Relaxed structures: TbAg2Si2

Films of TbAg2Si2 with (100) faces were cut to different thicknesses. Each has the bulk's composition, and bare surfaces. The in-plane lattice was held at the bulk's, and all atoms relaxed.

TbAg2Si2 (I4/mmm), spin-polarized, relaxed in mBEEF (VASP):
{"group": "I4/mmm", "cell": {"a": 4.173, "c": 10.538}, "sites": [["Ag", "4d", 0, 0.5, 0.25], ["Si", "4e", 0, 0, 0.3919], ["Tb", "2a", 0, 0, 0]]}

The (100) surface of TbAg2Si2 (I4/mmm), 4.1 Å film, spin-polarized, relaxed in PBEsol (our DFT code):
10
Lattice="10.6541 0 0 0 4.1016 0 0 0 15.0509" pbc="T T F"
Ag 2.649 0 6.457
Ag 8.006 0 6.457
Si 1.191 2.051 6.537
Si 9.463 2.051 6.537
Tb 5.327 2.051 6.88
Tb 0 0 8.171
Si 4.136 0 8.514
Si 6.518 0 8.514
Ag 2.678 2.051 8.593
Ag 7.976 2.051 8.593

The (100) surface of TbAg2Si2 (I4/mmm), 4.1 Å film, spin-polarized, relaxed in r2SCAN (our DFT code):
10
Lattice="10.7426 0 0 0 4.1429 0 0 0 15.0509" pbc="T T F"
Ag 2.67 0 6.441
Ag 8.073 0 6.441
Si 1.191 2.071 6.547
Si 9.552 2.071 6.547
Tb 5.371 2.071 6.88
Tb 0 0 8.171
Si 4.181 0 8.504
Si 6.562 0 8.504
Ag 2.702 2.071 8.61
Ag 8.041 2.071 8.61

The (100) surface of TbAg2Si2 (I4/mmm), 4.1 Å film, spin-polarized, relaxed in mBEEF (VASP):
10
Lattice="10.5641 0 0 0 4.1748 0 0 0 15.0509" pbc="T T F"
Ag 2.618 0 6.414
Ag 7.946 0 6.414
Si 1.178 2.087 6.568
Si 9.386 2.087 6.568
Tb 5.282 2.087 6.845
Tb 0 0 8.206
Si 4.104 0 8.483
Si 6.46 0 8.483
Ag 2.664 2.087 8.637
Ag 7.9 2.087 8.637
